Relaxed structures: SnGe2Si3N8

In SnGe2Si3N8, one Ge atom in 4 (site 1 of 2) was replaced by Ga or Bi. All runs used one cell of 28 atoms, in which the atoms and the lattice relaxed.

Ga substituting for Ge (site 1 of 2) in SnGe2Si3N8 (Pm), 1 in 4, spin-polarized, relaxed in PBEsol (VASP):
28
Lattice="0 -6.1048 0 7.956 0 0.0747 -3.9123 3.0524 6.9255" pbc="T T T"
N 5.797 -3.052 0.065
N 5.797 -0.001 0.065
Sn 5.509 -4.579 1.241
Sn 5.513 -1.526 1.241
Si 2.254 -4.579 1.638
Si 2.255 -1.526 1.647
N 1.421 -3.05 2.1
N 1.421 -0.002 2.1
N 3.849 -4.579 2.335
N 3.867 -1.526 2.388
N -0.899 -4.579 2.491
N -0.898 -1.526 2.484
Si -0.157 -3.052 2.935
Si -0.157 -0.001 2.935
Ge 4.258 -1.526 4.243
Ga 4.26 1.526 4.217
N 2.464 -1.526 4.645
N 2.419 1.526 4.617
N -0.082 -3.038 4.684
N -0.082 -0.015 4.684
N 5.113 -3.019 4.838
N 5.113 -0.034 4.838
Ge 1.663 -3.06 5.214
Ge 1.663 0.007 5.214
Si -1.447 -3.038 5.789
Si -1.447 -0.014 5.789
N -1.426 -1.526 6.785
N -1.425 1.526 6.781

Bi substituting for Ge (site 1 of 2) in SnGe2Si3N8 (Pm), 1 in 4, spin-polarized, relaxed in PBEsol (VASP):
28
Lattice="0 -6.1812 0 7.9221 0 0.2029 -3.7823 3.0906 6.9638" pbc="T T T"
Sn 5.677 -4.636 1.114
Sn 5.49 -1.545 1.358
Si 2.258 -4.636 1.693
Si 2.298 -1.545 1.773
N 3.918 -4.636 2.081
N 1.432 -3.085 2.148
N 1.432 -0.005 2.148
N -0.915 -4.636 2.513
N -0.913 -1.545 2.546
N 3.903 -1.545 2.593
Si -0.134 -3.077 2.978
Si -0.134 -0.014 2.978
Bi 4.53 1.545 4.159
Ge 4.271 -1.545 4.472
N 2.398 1.545 4.509
N -0.057 -3.096 4.737
N -0.057 0.005 4.737
N 2.455 -1.545 4.756
Ge 1.7 -3.131 5.264
N 5.084 -2.929 5.327
N 5.084 -0.161 5.327
Ge 1.7 0.041 5.264
Si -1.321 -3.057 5.951
Si -1.321 -0.033 5.951
N -1.275 -1.545 6.893
N -1.239 1.545 6.925
N 2.064 0.092 7.033
N 2.064 2.998 7.033
